Relaxed structures: Mn3Sn

Films of Mn3Sn with (0001) faces were cut to different thicknesses. Each has the bulk's composition, and bare surfaces. The in-plane lattice was held at the bulk's, and all atoms relaxed.

The (0001) surface of Mn3Sn (P63/mmc), 4.3 Å film, spin-polarized, relaxed in PBE (GPAW):
8
Lattice="5.4445 0 0 -2.7222 4.7151 0 0 0 15.1567" pbc="T T F"
Sn 2.722 1.572 6.092
Mn 0 1.612 6.557
Mn -1.326 3.909 6.557
Mn 1.326 3.909 6.557
Mn 1.396 0.806 8.599
Mn 4.049 0.806 8.599
Mn 2.722 3.103 8.599
Sn 0 3.143 9.065

The (0001) surface of Mn3Sn (P63/mmc), 6.5 Å film, spin-polarized, relaxed in PBE (GPAW):
12
Lattice="5.4445 0 0 -2.7222 4.7151 0 0 0 17.3134" pbc="T T F"
Sn 2.722 1.572 6.213
Mn 0 1.478 6.575
Mn -1.442 3.976 6.575
Mn 1.442 3.976 6.575
Mn 1.253 0.723 8.657
Mn 4.192 0.723 8.657
Sn 0 3.143 8.657
Mn 2.722 3.268 8.657
Mn 0 1.478 10.738
Mn -1.442 3.976 10.738
Mn 1.442 3.976 10.738
Sn 2.722 1.572 11.1
